Computed properties of Cd3Cu3S2Se4 (P-3m1)

Cd3Cu3S2Se4 was modelled from Pb3Sn3S2Se4 (P-3m1; itself made from PbSe by substitution) by replacing Pb by Cd, then replacing Sn by Cu.

PBEsol: plane-wave DFT (our DFT code), gave the structure
HSE06: hybrid DFT (our DFT code), relaxed for itself

Computing times, on virtual CPUs of a shared AMD EPYC server
Method | k-points | One run
PBEsol (our DFT code) | 9×9×2 | 70 s on 1 CPU
TM (VASP) | 9×9×2 | not given
r2SCAN (our DFT code) | 9×9×2 | 51 s on 1 CPU
HSE06 (our DFT code) | 9×9×2 | 73 s on 8 CPUs
PBEsol+DMFT (w2dynamics) | 10×10×2 | not given
One run is the wall time to compute the 12-atom cell from scratch, at fixed geometry with those k-points, plus any analysis of its bands, orbitals and charges, which differs between methods. DMFT's k-points and times are for primitive cells, which can have fewer atoms, and one run covers its bands and all the iterations of its loop.

An atom moved by 0.8 Å as the cell relaxed, so its bonds may not be those that it was built with. A machine-learned potential finds that this structure, once disturbed, distorts and gains at least 22 meV per atom. PBEsol: This metal's shear constants change too much with the k-mesh or smearing to give. The formation energy's elemental references include the S8 molecule. HSE06 tends to make a metal's bands too wide and its moments too large, so a GGA is often nearer to measurement. The density of states is a broadened average over interpolated bands, and can be 20% or more from the value at the Fermi level itself.

data_Cd3Cu3S2Se4
_symmetry_space_group_name_H-M 'P-3m1'
_symmetry_Int_Tables_number 164
_cell_length_a 3.728
_cell_length_b 3.728
_cell_length_c 18.194
_cell_angle_alpha 90
_cell_angle_beta 90
_cell_angle_gamma 120
loop_
_atom_site_label
_atom_site_fract_x
_atom_site_fract_y
_atom_site_fract_z
S1 0.6667 0.3333 0.0879
Se1 0 0 0.275
Se2 0.3333 0.6667 0.4265
Cu1 0.6667 0.3333 0.3449
Cu2 0 0 0.5
Cd1 0 0 0
Cd2 0.3333 0.6667 0.1744

Property | PBEsol | HSE06
Formation energy (eV/atom) | −0.275 | −0.304
Volume per atom (Å³) | 18.25 | 18.93
Density of states within 0.4 eV of E_F (states/eV per atom) | 0.36 | 0.29

It has no band gap in PBEsol, and the states at the Fermi level are mainly Se p and Cu d. It has none in HSE06 either. With 12×12×3 k-points in place of 9×9×2, PBEsol gives a density of states within 0.4 eV of E_F of 0.33 states/eV per atom. Dynamical mean-field theory (PBEsol+DMFT in w2dynamics; U = 9.4 eV and J = 0.98 eV on Cu d; a static U of 3 eV on S p and 3 eV on Se p) describes the paramagnet at 600 K. Such results depend on U and J, and some true Mott insulators stay metals. The paramagnet is a Fermi liquid. It has a mass enhancement of 1.0 and no large unscreened d moment.

At 0 K, the machine-learned potential PET-OMat-S finds it unstable, with imaginary vibration at the zone centre (down to 75i cm⁻¹).